Relaxed structures: Cs2MgH4

Biaxial strain was applied to Cs2MgH4 in the (100) plane. Positive strain is tensile. The atoms and the rest of the lattice relaxed, so that the only stress is the imposed one.

Cs2MgH4 (I4/mmm), relaxed in PBEsol+D3 (SIESTA):
{"group": "I4/mmm", "cell": {"a": 4.213, "c": 14.352}, "sites": [["Cs", "4e", 0, 0, 0.3517], ["H", "4c", 0, 0.5, 0], ["H", "4e", 0, 0, 0.1357], ["Mg", "2a", 0, 0, 0]]}

Cs2MgH4 (I4/mmm), -2.4% biaxial strain in the (100) plane, relaxed in r2SCAN (our DFT code):
{"group": "Immm", "cell": {"a": 4.189, "b": 4.354, "c": 14.49}, "sites": [["Cs", "4i", 0, 0, 0.3515], ["H", "2b", 0, 0.5, 0.5], ["H", "2d", 0, 0.5, 0], ["H", "4i", 0, 0, 0.1327], ["Mg", "2a", 0, 0, 0]]}

Cs2MgH4 (I4/mmm), -2.4% biaxial strain in the (100) plane, relaxed in PBEsol (our DFT code):
{"group": "Immm", "cell": {"a": 4.134, "b": 4.288, "c": 14.247}, "sites": [["Cs", "4i", 0, 0, 0.352], ["H", "2b", 0, 0.5, 0.5], ["H", "2d", 0, 0.5, 0], ["H", "4i", 0, 0, 0.1354], ["Mg", "2a", 0, 0, 0]]}

Cs2MgH4 (I4/mmm), -2.4% biaxial strain in the (100) plane, relaxed in PBEsol+D3 (SIESTA):
{"group": "Immm", "cell": {"a": 4.112, "b": 4.26, "c": 14.007}, "sites": [["Cs", "4i", 0, 0, 0.3501], ["H", "2b", 0, 0.5, 0.5], ["H", "2d", 0, 0.5, 0], ["H", "4i", 0, 0, 0.1375], ["Mg", "2a", 0, 0, 0]]}

Cs2MgH4 (I4/mmm), -1.2% biaxial strain in the (100) plane, relaxed in r2SCAN (our DFT code):
{"group": "Immm", "cell": {"a": 4.241, "b": 4.323, "c": 14.668}, "sites": [["Cs", "4i", 0, 0, 0.3525], ["H", "2b", 0, 0.5, 0.5], ["H", "2d", 0, 0.5, 0], ["H", "4i", 0, 0, 0.1316], ["Mg", "2a", 0, 0, 0]]}

Cs2MgH4 (I4/mmm), -1.2% biaxial strain in the (100) plane, relaxed in PBEsol (our DFT code):
{"group": "Immm", "cell": {"a": 4.185, "b": 4.261, "c": 14.422}, "sites": [["Cs", "4i", 0, 0, 0.353], ["H", "2b", 0, 0.5, 0.5], ["H", "2d", 0, 0.5, 0], ["H", "4i", 0, 0, 0.1343], ["Mg", "2a", 0, 0, 0]]}

Cs2MgH4 (I4/mmm), -1.2% biaxial strain in the (100) plane, relaxed in PBEsol+D3 (SIESTA):
{"group": "Immm", "cell": {"a": 4.162, "b": 4.236, "c": 14.18}, "sites": [["Cs", "4i", 0, 0, 0.3508], ["H", "2b", 0, 0.5, 0.5], ["H", "2d", 0, 0.5, 0], ["H", "4i", 0, 0, 0.1366], ["Mg", "2a", 0, 0, 0]]}

Cs2MgH4 (I4/mmm), +1.2% biaxial strain in the (100) plane, relaxed in r2SCAN (our DFT code):
{"group": "Immm", "cell": {"a": 4.266, "b": 4.344, "c": 15.024}, "sites": [["Cs", "4i", 0, 0, 0.3547], ["H", "2b", 0, 0.5, 0.5], ["H", "2d", 0, 0.5, 0], ["H", "4i", 0, 0, 0.1294], ["Mg", "2a", 0, 0, 0]]}

Cs2MgH4 (I4/mmm), +1.2% biaxial strain in the (100) plane, relaxed in PBEsol (our DFT code):
{"group": "Immm", "cell": {"a": 4.213, "b": 4.287, "c": 14.773}, "sites": [["Cs", "4i", 0, 0, 0.3553], ["H", "2b", 0, 0.5, 0.5], ["H", "2d", 0, 0.5, 0], ["H", "4i", 0, 0, 0.1319], ["Mg", "2a", 0, 0, 0]]}

Cs2MgH4 (I4/mmm), +1.2% biaxial strain in the (100) plane, relaxed in PBEsol+D3 (SIESTA):
{"group": "Immm", "cell": {"a": 4.191, "b": 4.263, "c": 14.524}, "sites": [["Cs", "4i", 0, 0, 0.3527], ["H", "2b", 0, 0.5, 0.5], ["H", "2d", 0, 0.5, 0], ["H", "4i", 0, 0, 0.1348], ["Mg", "2a", 0, 0, 0]]}

Cs2MgH4 (I4/mmm), +2.4% biaxial strain in the (100) plane, relaxed in r2SCAN (our DFT code):
{"group": "Immm", "cell": {"a": 4.242, "b": 4.395, "c": 15.202}, "sites": [["Cs", "4i", 0, 0, 0.3561], ["H", "2b", 0, 0.5, 0.5], ["H", "2d", 0, 0.5, 0], ["H", "4i", 0, 0, 0.1281], ["Mg", "2a", 0, 0, 0]]}

Cs2MgH4 (I4/mmm), +2.4% biaxial strain in the (100) plane, relaxed in PBEsol (our DFT code):
{"group": "Immm", "cell": {"a": 4.192, "b": 4.338, "c": 14.948}, "sites": [["Cs", "4i", 0, 0, 0.3567], ["H", "2b", 0, 0.5, 0.5], ["H", "2d", 0, 0.5, 0], ["H", "4i", 0, 0, 0.1307], ["Mg", "2a", 0, 0, 0]]}

Cs2MgH4 (I4/mmm), +2.4% biaxial strain in the (100) plane, relaxed in PBEsol+D3 (SIESTA):
{"group": "Immm", "cell": {"a": 4.172, "b": 4.314, "c": 14.696}, "sites": [["Cs", "4i", 0, 0, 0.3538], ["H", "2b", 0, 0.5, 0.5], ["H", "2d", 0, 0.5, 0], ["H", "4i", 0, 0, 0.1337], ["Mg", "2a", 0, 0, 0]]}

Cs2MgH4 (I4/mmm), +2.4% biaxial strain in the (100) plane, other dimensions held, relaxed in r2SCAN (our DFT code):
{"group": "Immm", "cell": {"a": 4.292, "b": 4.395, "c": 15.202}, "sites": [["Cs", "4i", 0, 0, 0.3566], ["H", "2b", 0, 0.5, 0.5], ["H", "2d", 0, 0.5, 0], ["H", "4i", 0, 0, 0.128], ["Mg", "2a", 0, 0, 0]]}

Cs2MgH4 (I4/mmm), +2.4% biaxial strain in the (100) plane, other dimensions held, relaxed in PBEsol (our DFT code):
{"group": "Immm", "cell": {"a": 4.236, "b": 4.338, "c": 14.948}, "sites": [["Cs", "4i", 0, 0, 0.3572], ["H", "2b", 0, 0.5, 0.5], ["H", "2d", 0, 0.5, 0], ["H", "4i", 0, 0, 0.1306], ["Mg", "2a", 0, 0, 0]]}

Cs2MgH4 (I4/mmm), +2.4% biaxial strain in the (100) plane, other dimensions held, relaxed in PBEsol+D3 (SIESTA):
{"group": "Immm", "cell": {"a": 4.213, "b": 4.314, "c": 14.696}, "sites": [["Cs", "4i", 0, 0, 0.3542], ["H", "2b", 0, 0.5, 0.5], ["H", "2d", 0, 0.5, 0], ["H", "4i", 0, 0, 0.1337], ["Mg", "2a", 0, 0, 0]]}
